Relaxed structures: In2GaP3

In In2GaP3, every P atom was replaced by N, As or Sb. Each began in the structure of In2GaP3, and the atoms and the lattice relaxed within its symmetry.

In2GaN3 (P3m1), relaxed in r2SCAN:
{"group": "P3m1", "cell": {"a": 3.414, "c": 16.854}, "sites": [["Ga", "1a", 0, 0, 0.0067], ["Ga", "1c", "2/3", "1/3", 0.1566], ["In", "1a", 0, 0, 0.4955], ["In", "1b", "1/3", "2/3", 0.3202], ["In", "1b", "1/3", "2/3", 0.8457], ["In", "1c", "2/3", "1/3", 0.6706], ["N", "1a", 0, 0, 0.368], ["N", "1a", 0, 0, 0.8927], ["N", "1b", "1/3", "2/3", 0.1911], ["N", "1b", "1/3", "2/3", 0.7183], ["N", "1c", "2/3", "1/3", 0.0414], ["N", "1c", "2/3", "1/3", 0.5431]]}

In2GaN3 (P3m1), relaxed in PBEsol:
{"group": "P3m1", "cell": {"a": 3.409, "c": 16.826}, "sites": [["Ga", "1a", 0, 0, 0.0068], ["Ga", "1c", "2/3", "1/3", 0.1569], ["In", "1a", 0, 0, 0.4954], ["In", "1b", "1/3", "2/3", 0.3203], ["In", "1b", "1/3", "2/3", 0.8455], ["In", "1c", "2/3", "1/3", 0.6705], ["N", "1a", 0, 0, 0.3681], ["N", "1a", 0, 0, 0.8925], ["N", "1b", "1/3", "2/3", 0.1913], ["N", "1b", "1/3", "2/3", 0.7182], ["N", "1c", "2/3", "1/3", 0.0413], ["N", "1c", "2/3", "1/3", 0.5431]]}

In2GaAs3 (P3m1), relaxed in r2SCAN:
{"group": "P3m1", "cell": {"a": 4.216, "c": 20.719}, "sites": [["As", "1a", 0, 0, 0.3697], ["As", "1a", 0, 0, 0.8872], ["As", "1b", "1/3", "2/3", 0.1963], ["As", "1b", "1/3", "2/3", 0.7149], ["As", "1c", "2/3", "1/3", 0.0415], ["As", "1c", "2/3", "1/3", 0.5423], ["Ga", "1a", 0, 0, 0.0056], ["Ga", "1c", "2/3", "1/3", 0.1603], ["In", "1a", 0, 0, 0.4968], ["In", "1b", "1/3", "2/3", 0.3241], ["In", "1b", "1/3", "2/3", 0.842], ["In", "1c", "2/3", "1/3", 0.6694]]}

In2GaSb3 (P3m1), relaxed in r2SCAN:
{"group": "P3m1", "cell": {"a": 4.541, "c": 22.269}, "sites": [["Ga", "1a", 0, 0, 0.0057], ["Ga", "1c", "2/3", "1/3", 0.1613], ["In", "1a", 0, 0, 0.4969], ["In", "1b", "1/3", "2/3", 0.3247], ["In", "1b", "1/3", "2/3", 0.8412], ["In", "1c", "2/3", "1/3", 0.669], ["Sb", "1a", 0, 0, 0.37], ["Sb", "1a", 0, 0, 0.8861], ["Sb", "1b", "1/3", "2/3", 0.1973], ["Sb", "1b", "1/3", "2/3", 0.7142], ["Sb", "1c", "2/3", "1/3", 0.0417], ["Sb", "1c", "2/3", "1/3", 0.542]]}

In2GaSb3 (P3m1), relaxed in PBEsol:
{"group": "P3m1", "cell": {"a": 4.519, "c": 22.135}, "sites": [["Ga", "1a", 0, 0, 0.0064], ["Ga", "1c", "2/3", "1/3", 0.1615], ["In", "1a", 0, 0, 0.4966], ["In", "1b", "1/3", "2/3", 0.3242], ["In", "1b", "1/3", "2/3", 0.8415], ["In", "1c", "2/3", "1/3", 0.669], ["Sb", "1a", 0, 0, 0.3697], ["Sb", "1a", 0, 0, 0.8865], ["Sb", "1b", "1/3", "2/3", 0.197], ["Sb", "1b", "1/3", "2/3", 0.7143], ["Sb", "1c", "2/3", "1/3", 0.0414], ["Sb", "1c", "2/3", "1/3", 0.542]]}

In2GaAs3 (P3m1), held on the lattice of In2GaP3, relaxed in r2SCAN:
{"group": "P3m1", "cell": {"a": 4.069, "c": 20.016}, "sites": [["As", "1a", 0, 0, 0.3692], ["As", "1a", 0, 0, 0.8884], ["As", "1b", "1/3", "2/3", 0.1951], ["As", "1b", "1/3", "2/3", 0.7155], ["As", "1c", "2/3", "1/3", 0.0414], ["As", "1c", "2/3", "1/3", 0.5424], ["Ga", "1a", 0, 0, 0.0069], ["Ga", "1c", "2/3", "1/3", 0.1606], ["In", "1a", 0, 0, 0.496], ["In", "1b", "1/3", "2/3", 0.3228], ["In", "1b", "1/3", "2/3", 0.8423], ["In", "1c", "2/3", "1/3", 0.6692]]}

In2GaAs3 (P3m1), held on the lattice of In2GaP3, relaxed in PBEsol:
{"group": "P3m1", "cell": {"a": 4.052, "c": 19.929}, "sites": [["As", "1a", 0, 0, 0.3692], ["As", "1a", 0, 0, 0.8885], ["As", "1b", "1/3", "2/3", 0.195], ["As", "1b", "1/3", "2/3", 0.7155], ["As", "1c", "2/3", "1/3", 0.0414], ["As", "1c", "2/3", "1/3", 0.5423], ["Ga", "1a", 0, 0, 0.0072], ["Ga", "1c", "2/3", "1/3", 0.1609], ["In", "1a", 0, 0, 0.4959], ["In", "1b", "1/3", "2/3", 0.3226], ["In", "1b", "1/3", "2/3", 0.8423], ["In", "1c", "2/3", "1/3", 0.6691]]}
